Relaxed structures: Pb5SnS4Se2

In Pb5SnS4Se2, one Pb atom in 15 (site 5 of 5) was replaced by Cu, Au or Bi. All runs used one cell of 36 atoms, in which the atoms and the lattice relaxed.

Pb5SnS4Se2 (P1), relaxed in PBEsol:
36
Lattice="1.9456 4.2023 -8.1901 -9.1634 -2.1069 0.0155 -1.9403 8.4159 8.1972" pbc="T T T"
Pb -7.209 2.094 -8.153
S 1.432 6.31 -6.036
Pb -4.821 4.201 -5.505
Se -1.893 4.205 -4.739
Sn -8.11 2.094 -4.164
S -5.368 2.095 -3.39
S -5.366 6.302 -3.387
Pb -2.473 2.099 -2.706
Pb -2.471 6.305 -2.704
Se 0.483 2.108 -2.045
Se 0.485 6.314 -2.043
Pb -5.753 -0.008 -1.387
Pb -5.751 4.198 -1.384
Pb -5.749 8.404 -1.382
S -2.87 0.001 -0.644
S -2.868 4.207 -0.642
S -2.867 8.413 -0.639
Pb -9.153 2.098 0.039
Pb -9.151 6.304 0.042
S -6.274 2.098 0.721
S -6.272 6.304 0.724
S -6.27 10.511 0.726
Pb -3.36 2.105 1.299
Pb -3.358 6.311 1.301
Pb -3.356 10.517 1.304
S -0.512 6.314 2.157
S -0.51 10.52 2.159
Pb -6.765 4.204 2.688
Pb -6.763 8.41 2.69
Se -3.836 4.209 3.453
Se -3.835 8.415 3.455
Sn -10.054 2.097 4.028
Sn -10.052 6.304 4.031
S -7.31 6.305 4.805
Pb -4.415 6.309 5.489
Se -1.459 6.318 6.149

Cu substituting for Pb (site 5 of 5) in Pb5SnS4Se2 (P1), 1 in 15, relaxed in PBEsol:
36
Lattice="1.9567 4.1747 -8.1247 -9.1486 -2.0995 0.0279 -1.9404 8.3503 8.1291" pbc="T T T"
Pb -7.184 2.092 -8.047
S 1.43 6.252 -5.994
Pb -4.782 4.132 -5.379
Se -1.907 4.159 -4.607
Sn 0.999 4.154 -4.135
S -5.446 2.053 -3.371
S -5.412 6.248 -3.367
Pb -2.472 6.233 -2.657
Pb -2.493 2.054 -2.642
Se 0.446 2.099 -2.091
Se 0.485 6.238 -2.057
Pb -5.727 4.159 -1.299
Pb -5.677 8.421 -1.255
Pb -5.727 -0.076 -1.247
S -2.871 4.136 -0.59
S -2.959 -0.178 -0.519
S -2.862 8.516 -0.486
Pb 0.004 8.362 0.035
Pb -0.014 4.159 0.079
Cu -2.335 10.449 0.574
S -6.303 2.067 0.724
S -6.275 6.25 0.701
S -6.4 10.425 0.7
Pb -3.376 2.004 1.346
Pb -3.364 6.348 1.325
S -0.522 6.259 2.105
S -0.644 10.45 2.076
Pb -6.75 4.177 2.736
Pb -6.72 8.381 2.705
Se -3.834 4.151 3.409
Se -3.859 8.401 3.399
Sn -0.96 8.379 3.98
Sn -10.049 2.092 4.057
S -7.384 6.259 4.736
Pb -4.422 6.313 5.411
Se -1.452 6.265 6.047

Au substituting for Pb (site 5 of 5) in Pb5SnS4Se2 (P1), 1 in 15, relaxed in PBEsol:
36
Lattice="1.9424 4.1209 -8.1263 -9.2044 -2.077 -0.0034 -1.9381 8.3216 8.1686" pbc="T T T"
Pb 1.901 4.086 -8.039
S 1.401 6.189 -6.024
Pb -4.852 4.086 -5.416
Se -1.93 4.01 -4.705
Sn -8.136 2.026 -4.107
S -5.437 2.064 -3.36
S -5.42 6.219 -3.377
Pb -2.465 2.03 -2.668
Pb -2.498 6.181 -2.679
Se 0.449 2.068 -2.059
Se 0.487 6.227 -2.052
Pb -5.786 -0.069 -1.268
Pb -5.794 4.131 -1.322
Pb -5.773 8.332 -1.278
S -2.872 4.085 -0.677
S -2.858 8.344 -0.737
S -3.059 -0.342 -0.372
Pb -9.201 2.062 0.075
Pb -0.016 8.35 0.069
S -6.317 2.05 0.693
S -6.303 6.236 0.705
S -6.532 10.369 0.69
Pb -3.391 2.045 1.339
Pb -3.367 6.272 1.306
Au -3.316 10.426 1.334
S -0.505 6.26 2.089
S -9.483 8.302 2.19
Pb -6.795 4.174 2.734
Pb -6.74 8.33 2.728
Se -3.612 8.64 3.075
Se -3.839 4.183 3.401
Sn -10.088 6.29 3.983
Sn -10.085 2.104 4.051
S -7.293 6.217 4.746
Pb -4.454 6.255 5.521
Se -1.448 6.26 6.03

Bi substituting for Pb (site 5 of 5) in Pb5SnS4Se2 (P1), 1 in 15, relaxed in PBEsol:
36
Lattice="1.9468 4.1855 -8.1994 -9.1638 -2.1014 0.0153 -1.9407 8.396 8.2137" pbc="T T T"
Pb -7.198 2.087 -8.137
S 1.436 6.29 -6.084
Pb -4.852 4.198 -5.466
Se -1.891 4.144 -4.766
Sn -8.101 2.105 -4.124
S -5.343 2.086 -3.42
S -5.346 6.273 -3.425
Pb -2.476 2.101 -2.669
Pb -2.474 6.291 -2.672
Se -8.656 -0.016 -2.076
Se 0.482 6.289 -2.092
Pb -5.764 0.009 -1.357
Pb -5.763 4.186 -1.341
Pb -5.764 8.37 -1.344
S -2.877 4.191 -0.666
S -2.826 -0.079 -0.586
S -2.881 8.464 -0.631
Pb -9.151 2.094 0.076
Pb -9.133 6.278 0.076
S -6.272 2.088 0.693
S -6.272 6.289 0.695
S -6.138 10.476 0.719
Pb -3.365 2.114 1.332
Pb -3.352 6.28 1.333
Bi -3.347 10.488 1.35
S -0.508 6.284 2.101
S -0.606 10.492 2.083
Pb -6.786 4.193 2.729
Pb -6.793 8.385 2.736
Se -3.836 4.195 3.437
Se -3.876 8.441 3.387
Sn -10.05 2.092 4.056
Sn -10.045 6.273 4.09
S -7.321 6.296 4.768
Pb -4.419 6.283 5.52
Se -1.467 6.311 6.116
